Relaxed structures: SnO2

Sheets with different numbers of (0001) layers were taken from layered SnO2, stacked as in the bulk. Each sheet stands free in vacuum, and its atoms and in-plane lattice relaxed.

SnO2 (P-3m1), relaxed in PBEsol+D3 (GPAW):
{"group": "P-3m1", "cell": {"a": 3.181, "c": 4.454}, "sites": [["O", "2d", "1/3", "2/3", 0.2249], ["Sn", "1a", 0, 0, 0]]}

SnO2 (P-3m1), relaxed in optB88-vdW (SIESTA):
{"group": "P-3m1", "cell": {"a": 3.263, "c": 4.48}, "sites": [["O", "2d", "1/3", "2/3", 0.2286], ["Sn", "1a", 0, 0, 0]]}

A sheet of SnO2 (P-3m1), 1 layer, relaxed in r2SCAN+D3(BJ) (VASP):
3
Lattice="3.1918 0 0 -1.5959 2.7641 0 0 0 15.0139" pbc="T T F"
O 1.596 0.921 6.511
Sn 0 0 7.507
O 0 1.843 8.503

A sheet of SnO2 (P-3m1), 1 layer, relaxed in rev-vdW-DF2 (VASP):
3
Lattice="3.2178 0 0 -1.6089 2.7867 0 0 0 15.0139" pbc="T T F"
O 1.609 0.929 6.497
Sn 0 0 7.507
O 0 1.858 8.517

A sheet of SnO2 (P-3m1), 1 layer, relaxed in optB88-vdW (SIESTA):
3
Lattice="3.2527 0 0 -1.6263 2.8169 0 0 0 15.0139" pbc="T T F"
O 1.626 0.939 6.477
Sn 0 0 7.507
O 0 1.878 8.537

A sheet of SnO2 (P-3m1), 2 layers, relaxed in r2SCAN+D3(BJ) (VASP):
6
Lattice="3.1932 0 0 -1.5966 2.7654 0 0 0 19.5496" pbc="T T F"
O 1.597 0.922 6.492
Sn 0 0 7.486
O 0 1.844 8.479
O 1.597 0.922 11.07
Sn 0 0 12.064
O 0 1.844 13.058

A sheet of SnO2 (P-3m1), 2 layers, relaxed in rev-vdW-DF2 (VASP):
6
Lattice="3.2202 0 0 -1.6101 2.7888 0 0 0 19.5496" pbc="T T F"
O 1.61 0.93 6.466
Sn 0 0 7.476
O 0 1.859 8.485
O 1.61 0.93 11.064
Sn 0 0 12.074
O 0 1.859 13.083

A sheet of SnO2 (P-3m1), 2 layers, relaxed in optB88-vdW (SIESTA):
6
Lattice="3.2583 0 0 -1.6292 2.8218 0 0 0 19.5496" pbc="T T F"
O 1.629 0.941 6.495
Sn 0 0 7.521
O 0 1.881 8.549
O 1.629 0.941 11.001
Sn 0 0 12.029
O 0 1.881 13.055

A sheet of SnO2 (P-3m1), 3 layers, relaxed in r2SCAN+D3(BJ) (VASP):
9
Lattice="3.1935 0 0 -1.5967 2.7657 0 0 0 24.0854" pbc="T T F"
O 1.597 0.922 6.477
Sn 0 0 7.471
O 0 1.844 8.464
O 1.597 0.922 11.05
Sn 0 0 12.043
O 0 1.844 13.035
O 1.597 0.922 15.621
Sn 0 0 16.614
O 0 1.844 17.608

A sheet of SnO2 (P-3m1), 3 layers, relaxed in rev-vdW-DF2 (VASP):
9
Lattice="3.2211 0 0 -1.6106 2.7896 0 0 0 24.0854" pbc="T T F"
O 1.611 0.93 6.443
Sn 0 0 7.451
O 0 1.86 8.461
O 1.611 0.93 11.034
Sn 0 0 12.043
O 0 1.86 13.052
O 1.611 0.93 15.625
Sn 0 0 16.634
O 0 1.86 17.643

A sheet of SnO2 (P-3m1), 3 layers, relaxed in PBEsol+D3 (GPAW):
9
Lattice="3.1789 0 0 -1.5894 2.753 0 0 0 24.0854" pbc="T T F"
O 1.589 0.918 6.511
Sn 0 0 7.517
O 0 1.835 8.522
O 1.589 0.918 11.039
Sn 0 0 12.043
O 0 1.835 13.047
O 1.589 0.918 15.563
Sn 0 0 16.568
O 0 1.835 17.575

A sheet of SnO2 (P-3m1), 3 layers, relaxed in optB88-vdW (SIESTA):
9
Lattice="3.2599 0 0 -1.63 2.8232 0 0 0 24.0854" pbc="T T F"
O 1.63 0.941 6.517
Sn 0 0 7.543
O 0 1.882 8.57
O 1.63 0.941 11.017
Sn 0 0 12.043
O 0 1.882 13.069
O 1.63 0.941 15.515
Sn 0 0 16.543
O 0 1.882 17.568
